Crystal record: AgH4AsO4 (P2/m)

This crystal was derived from CuH4BiO4 (P2/m; itself made from H2NiO2 by substitution) by replacing Cu by Ag, then replacing Bi by As.

Method
We optimised the atoms and lattice with plane-wave PBE+D3(BJ) in VASP, keeping the symmetry. We then ran the hybrid PBE0@PBE (GPAW) on the result. For comparison we relaxed it with the machine-learned potential MACE-MPA-0+D3(BJ).

Computing times, on virtual CPUs of a shared server
Method | k-points | One run
PBE+D3(BJ) (VASP) | 6×7×4 | not given
PBE0@PBE (GPAW) | 3×4×2 | 95 s on 2 CPUs
MACE-MPA-0+D3(BJ) | n/a | under 1 s on 1 CPU
One run is the wall time to compute the 10-atom cell from scratch, at fixed geometry with those k-points, plus any analysis of its bands, orbitals and charges, which differs between methods.

A machine-learned potential finds that this structure, once disturbed, distorts and gains at least 158 meV per atom. The PBE0@PBE k-mesh misses a band edge, which was reached by a step of 0.08 eV along the PBE+D3(BJ) bands.

Properties
Band gap (eV): PBE+D3(BJ) gives 0.98, PBE0@PBE gives 3.13
Formation energy (eV/atom): PBE+D3(BJ) gives −0.720, MACE-MPA-0+D3(BJ) gives −0.879
Volume per atom (Å³): PBE+D3(BJ) gives 9.96, MACE-MPA-0+D3(BJ) gives 10.20
Bulk modulus (GPa): MACE-MPA-0+D3(BJ) gives 43

In PBE+D3(BJ) the gap is indirect; the valence edge is mainly O p and Ag d; the conduction edge is mainly As p and O p.

Stability
At 0 K, MACE-MPA-0+D3(BJ) finds it unstable, with imaginary vibration at the zone centre (down to 271i cm⁻¹).

Structure
data_AgH4AsO4
_symmetry_space_group_name_H-M 'P2/m'
_symmetry_Int_Tables_number 10
_cell_length_a 4.487
_cell_length_b 3.403
_cell_length_c 6.525
_cell_angle_alpha 90
_cell_angle_beta 90.2
_cell_angle_gamma 90
loop_
_atom_site_label
_atom_site_fract_x
_atom_site_fract_y
_atom_site_fract_z
H1 0.5436 0 0.143
H2 0.4542 0.5 0.2911
O1 0.7628 0 0.1457
O2 0.2369 0.5 0.2802
Ag1 0 0 0.5
As1 0 0.5 0